Crystal record: ZrMoN2 (P3m1)

ZrMoN2 was modelled from HfMoN2 (P3m1; itself made from MoN by substitution) by replacing Hf by Zr.

We optimised the atoms and lattice with plane-wave PBEsol in Quantum ESPRESSO, keeping the symmetry. For comparison we relaxed it with the machine-learned potential PET-OMat-S.

Computing times, on virtual CPUs of a shared server
Method | k-points | One run
PBEsol (Quantum ESPRESSO) | 13×13×2 | 3.4 min on 8 CPUs
SCAN (VASP) | 13×13×2 | not given
PET-OMat-S | n/a | under 1 s on 1 CPU
One run is the wall time to compute the 12-atom cell from scratch, at fixed geometry with those k-points, plus any analysis of its bands, orbitals and charges, which differs between methods.

A machine-learned potential finds that this structure, once disturbed, distorts and gains at least 19 meV per atom. The density of states is a broadened average over interpolated bands, and can be 20% or more from the value at the Fermi level itself.

Trigonal, P3m1 (No. 156), with a = 2.949 Å, c = 17.301 Å
N 1c (2/3, 1/3, 0.0931), 1b (1/3, 2/3, 0.2507), 1c (2/3, 1/3, 0.4088), 1b (1/3, 2/3, 0.5859), 1c (2/3, 1/3, 0.7434), 1b (1/3, 2/3, 0.9180)
Mo 1a (0, 0, 0.1709), 1a (0, 0, 0.3304), 1a (0, 0, 0.6650)
Zr 1a (0, 0, 0.0039), 1a (0, 0, 0.4977), 1a (0, 0, 0.8321)

Property | Method and value
Formation energy (eV/atom) | PBEsol gives −1.031, PET-OMat-S gives −0.871
Volume per atom (Å³) | PBEsol gives 10.86, PET-OMat-S gives 11.26
Bulk modulus (GPa) | PET-OMat-S gives 257
Density of states within 0.4 eV of E_F (states/eV per atom) | PBEsol gives 0.40

It has no band gap in PBEsol, and the states at the Fermi level are mainly Mo d and Zr d.

At 0 K, PET-OMat-S finds it unstable, with imaginary vibration in a supercell of 48 atoms (down to 207i cm⁻¹).